Relaxed structures: Hf4C3N

Films of Hf4C3N with (110) faces were cut to different thicknesses. Each has the bulk's composition, and bare surfaces. Indices refer to the conventional cell of the ordered crystal (P4/mmm). On the cubic axes of the simpler crystal in which C and N aren't told apart, (110) is of the type {100}. The in-plane lattice was held at the bulk's, and all atoms relaxed.

Hf4C3N (P4/mmm), relaxed in PBEsol:
{"group": "P4/mmm", "cell": {"a": 3.238, "c": 9.181}, "sites": [["C", "1b", 0, 0, 0.5], ["C", "2h", 0.5, 0.5, 0.2463], ["Hf", "1c", 0.5, 0.5, 0], ["Hf", "1d", 0.5, 0.5, 0.5], ["Hf", "2g", 0, 0, 0.2518], ["N", "1a", 0, 0, 0]]}

The (110) surface of Hf4C3N (P4/mmm), 4.6 Å film, relaxed in r2SCAN:
16
Lattice="9.245 0 0 0 4.6095 0 0 0 15.29" pbc="T T F"
C 2.279 0 6.499
C 6.966 0 6.499
C 4.622 2.305 6.511
Hf 0 0 6.588
Hf 4.622 0 6.556
N 0 2.305 6.581
Hf 2.33 2.305 6.572
Hf 6.915 2.305 6.572
N 0 0 8.709
Hf 2.33 0 8.718
Hf 6.915 0 8.718
Hf 0 2.305 8.702
Hf 4.622 2.305 8.734
C 4.622 0 8.779
C 2.279 2.305 8.791
C 6.966 2.305 8.791

The (110) surface of Hf4C3N (P4/mmm), 4.6 Å film, relaxed in PBEsol:
16
Lattice="9.1813 0 0 0 4.5799 0 0 0 15.29" pbc="T T F"
C 2.269 0 6.501
C 6.913 0 6.501
C 4.591 2.29 6.513
Hf 0 0 6.597
Hf 4.591 0 6.56
N 0 2.29 6.554
Hf 2.302 2.29 6.575
Hf 6.879 2.29 6.575
N 0 0 8.736
Hf 2.302 0 8.715
Hf 6.879 0 8.715
Hf 0 2.29 8.693
Hf 4.591 2.29 8.73
C 4.591 0 8.777
C 2.269 2.29 8.789
C 6.913 2.29 8.789

The (110) surface of Hf4C3N (P4/mmm), 6.9 Å film, relaxed in r2SCAN:
24
Lattice="9.245 0 0 0 4.6095 0 0 0 17.5799" pbc="T T F"
C 2.278 0 6.465
C 6.967 0 6.465
N 0 2.305 6.538
C 4.622 2.305 6.462
Hf 0 0 6.625
Hf 4.622 0 6.555
Hf 2.311 2.305 6.572
Hf 6.934 2.305 6.572
N 0 0 8.79
Hf 2.346 0 8.79
C 4.622 0 8.79
Hf 6.899 0 8.79
Hf 0 2.305 8.79
C 2.287 2.305 8.79
Hf 4.622 2.305 8.79
C 6.958 2.305 8.79
Hf 0 0 10.955
Hf 4.622 0 11.025
N 0 2.305 11.042
Hf 2.311 2.305 11.008
Hf 6.934 2.305 11.008
C 2.278 0 11.115
C 6.967 0 11.115
C 4.622 2.305 11.118

The (110) surface of Hf4C3N (P4/mmm), 6.9 Å film, relaxed in PBEsol:
24
Lattice="9.1813 0 0 0 4.5799 0 0 0 17.5799" pbc="T T F"
C 2.271 0 6.478
C 6.911 0 6.478
N 0 2.29 6.53
C 4.591 2.29 6.468
Hf 0 0 6.64
Hf 4.591 0 6.572
Hf 2.288 2.29 6.585
Hf 6.894 2.29 6.585
N 0 0 8.79
Hf 2.325 0 8.79
C 4.591 0 8.79
Hf 6.857 0 8.79
Hf 0 2.29 8.79
C 2.274 2.29 8.79
Hf 4.591 2.29 8.79
C 6.908 2.29 8.79
Hf 0 0 10.94
Hf 4.591 0 11.008
N 0 2.29 11.05
Hf 2.288 2.29 10.995
Hf 6.894 2.29 10.995
C 2.271 0 11.102
C 6.911 0 11.102
C 4.591 2.29 11.112

The (110) surface of Hf4C3N (P4/mmm), 9.2 Å film, relaxed in r2SCAN:
32
Lattice="9.245 0 0 0 4.6095 0 0 0 19.8699" pbc="T T F"
C 4.622 2.305 6.439
C 2.27 0 6.45
Hf 4.622 0 6.537
C 6.975 0 6.45
Hf 0 0 6.618
N 0 2.305 6.578
Hf 2.313 2.305 6.563
Hf 6.932 2.305 6.563
N 0 0 8.757
Hf 2.35 0 8.804
C 4.622 0 8.758
Hf 6.895 0 8.804
Hf 0 2.305 8.817
C 2.283 2.305 8.763
Hf 4.622 2.305 8.794
C 6.962 2.305 8.763
Hf 0 0 11.053
C 2.283 0 11.107
Hf 4.622 0 11.076
C 6.962 0 11.107
N 0 2.305 11.113
Hf 2.35 2.305 11.066
C 4.622 2.305 11.112
Hf 6.895 2.305 11.066
N 0 0 13.292
Hf 2.313 0 13.307
Hf 6.932 0 13.307
Hf 0 2.305 13.251
Hf 4.622 2.305 13.333
C 4.622 0 13.431
C 2.27 2.305 13.42
C 6.975 2.305 13.42

The (110) surface of Hf4C3N (P4/mmm), 9.2 Å film, relaxed in PBEsol:
32
Lattice="9.1813 0 0 0 4.5799 0 0 0 19.8699" pbc="T T F"
C 2.263 0 6.469
C 6.919 0 6.469
C 4.591 2.29 6.453
Hf 0 0 6.639
Hf 4.591 0 6.561
N 0 2.29 6.575
Hf 2.288 2.29 6.583
Hf 6.893 2.29 6.583
N 0 0 8.766
Hf 2.33 0 8.813
C 4.591 0 8.768
Hf 6.852 0 8.813
Hf 0 2.29 8.83
C 2.27 2.29 8.771
Hf 4.591 2.29 8.803
C 6.911 2.29 8.771
Hf 0 0 11.04
C 2.27 0 11.099
Hf 4.591 0 11.067
C 6.911 0 11.099
N 0 2.29 11.104
Hf 2.33 2.29 11.057
C 4.591 2.29 11.102
Hf 6.852 2.29 11.057
Hf 0 2.29 13.231
N 0 0 13.295
Hf 2.288 0 13.287
Hf 6.893 0 13.287
Hf 4.591 2.29 13.309
C 4.591 0 13.417
C 2.263 2.29 13.401
C 6.919 2.29 13.401

The (110) surface of Hf4C3N (P4/mmm), 11.4 Å film, relaxed in r2SCAN:
40
Lattice="9.245 0 0 0 4.6095 0 0 0 22.1599" pbc="T T F"
C 2.266 0 6.448
C 6.979 0 6.448
C 4.622 2.305 6.442
Hf 4.622 0 6.533
Hf 0 0 6.623
N 0 2.305 6.593
Hf 2.311 2.305 6.561
Hf 6.934 2.305 6.561
C 4.622 0 8.738
C 2.28 2.305 8.749
C 6.965 2.305 8.749
N 0 0 8.761
Hf 2.353 0 8.808
Hf 6.892 0 8.808
Hf 0 2.305 8.832
Hf 4.622 2.305 8.792
Hf 0 0 11.08
C 2.275 0 11.08
Hf 4.622 0 11.08
C 6.97 0 11.08
N 0 2.305 11.08
Hf 2.35 2.305 11.08
C 4.622 2.305 11.08
Hf 6.895 2.305 11.08
Hf 0 2.305 13.328
N 0 0 13.399
Hf 2.353 0 13.352
C 4.622 0 13.421
Hf 6.892 0 13.352
C 2.28 2.305 13.411
Hf 4.622 2.305 13.368
C 6.965 2.305 13.411
Hf 0 0 15.537
Hf 4.622 0 15.627
N 0 2.305 15.567
Hf 2.311 2.305 15.599
Hf 6.934 2.305 15.599
C 2.266 0 15.712
C 6.979 0 15.712
C 4.622 2.305 15.718

The (110) surface of Hf4C3N (P4/mmm), 11.4 Å film, relaxed in PBEsol:
40
Lattice="9.1813 0 0 0 4.5799 0 0 0 22.1599" pbc="T T F"
C 2.261 0 6.476
C 6.921 0 6.476
C 4.591 2.29 6.466
Hf 0 0 6.65
Hf 4.591 0 6.562
N 0 2.29 6.595
Hf 2.286 2.29 6.59
Hf 6.896 2.29 6.59
N 0 0 8.776
Hf 2.33 0 8.822
C 4.591 0 8.756
Hf 6.851 0 8.822
C 2.267 2.29 8.765
Hf 4.591 2.29 8.807
C 6.914 2.29 8.765
Hf 0 2.29 8.853
Hf 0 0 11.08
C 2.266 0 11.08
Hf 4.591 0 11.08
C 6.915 0 11.08
N 0 2.29 11.08
Hf 2.327 2.29 11.08
C 4.591 2.29 11.08
Hf 6.855 2.29 11.08
Hf 2.33 0 13.338
Hf 6.851 0 13.338
Hf 0 2.29 13.306
N 0 0 13.384
C 4.591 0 13.404
C 2.267 2.29 13.395
Hf 4.591 2.29 13.353
C 6.914 2.29 13.395
Hf 0 0 15.51
Hf 4.591 0 15.598
N 0 2.29 15.565
Hf 2.286 2.29 15.57
Hf 6.896 2.29 15.57
C 2.261 0 15.684
C 6.921 0 15.684
C 4.591 2.29 15.694
